Magnetic moments of CdNiV2O6 (P1)

The starting structure is that of MnNiTi2O6 (R3), with Ti replaced by V, and Mn replaced by Cd.

Method
VASP relaxed the atoms and the lattice in PBE+U, with PBE PAW potentials (O, V_pv, Ni_pv, Cd), a 520 eV cutoff, Gaussian smearing of 0.05 eV, U = 3.25 eV on V d, U = 6.2 eV on Ni d and 5×5×5 k-points along the computed cell's own vectors. r2SCAN was run once at that geometry, with no U, from the same starting spins. The spins are collinear and spin–orbit coupling is left out, so no moment has an orbital part. An atom's moment is the part within a sphere round it, so the atoms' moments needn't add up to the cell's. In a test, such moments on V to Ni lay typically 0.2 to 0.4 μB from measured ordered moments. In a test, a search of spin orders like the one below ended with antiparallel spins for three in four known antiferromagnets, and with parallel ones for seven in eight ferromagnets.

Computing times, on virtual CPUs of a shared Intel Xeon server
Method | k-points | Work | Runs | Total CPU time
PBE+U (VASP) | 5×5×5 | 1 cell of 10 atoms, relaxed | 37 | 9.8 h
r2SCAN (VASP) | 5×5×5 | 1 cell of 10 atoms, fixed geometry | 1 | 44 min
A total includes any relaxation, mostly from another method's geometry, and further runs for band edges, spin states, other properties or references, whose cells and meshes can differ.

The PBE+U formation energy is against the pure elements, each relaxed by the same method but with no U on V or Ni. It includes the fitted corrections of Wang et al. (2021) that the Materials Project uses: −0.687 eV for each O, −1.700 eV for each V and −2.541 eV for each Ni. In a test on known compounds, such values lay typically 0.05 eV per atom from measured enthalpies, and over 0.18 in one case of ten. It doesn't show whether the crystal is stable against other compounds.

Structure
The crystal is triclinic (P1). Its 10-atom cell in extended XYZ format, in Å:
10
Lattice="2.5954 1.5884 4.8176 -2.5083 1.5647 4.7776 0.023 -2.9975 4.7486" pbc="T T T"
O 1.224 1.857 8.337
O -1.937 0.134 8.273
O 1.063 -1.763 8.278
O -0.969 -1.517 6.07
O 1.793 0.014 6.142
O -0.829 1.643 6.123
V 0.041 -0.039 2.162
V 0.096 0.168 12.107
Ni 0.034 0.045 5.075
Cd 0.107 0.089 9.061

Spin moments in μB, in the same order of atoms:
PBE+U: 0.00 0.00 −0.02 −0.01 0.00 −0.03 1.07 1.09 1.80 0.00
r2SCAN: 0.02 0.02 −0.02 0.00 0.02 −0.03 1.06 1.10 1.67 0.00

Results
Net spin moment of the 10-atom cell: PBE+U gives 4.00 μB, r2SCAN gives 4.00 μB
Formation energy: PBE+U gives −2.005 eV/atom
Volume: PBE+U gives 11.16 Å³ per atom

In PBE+U the state given has parallel spins, and a gap at the computed k-points. Its spins started with sizes of 3 μB on V and 3 μB on Ni. The crystal was first relaxed from a start with parallel spins, and two other patterns of signs were then tried at that geometry. The first state was taken further. The nearest other had antiparallel spins that don't cancel, with a net moment of 2.00 μB for this cell, and lay 17 meV per atom of Ni or V above it. An order that wasn't tried may lie lower. While the symmetry was kept, the lowest of these states had partly filled d levels and no gap. So it was relaxed again with no symmetry, which lets the d orbitals fill otherwise. That lowered it by 51 meV per atom, and gave the structure and values here. The orders weren't compared again. Any distortions of under 0.02 Å were then averaged out. The crystal started in the space group R3 and ended in P1. That change may belong to this one state at 0 K, and need not be seen in a sample.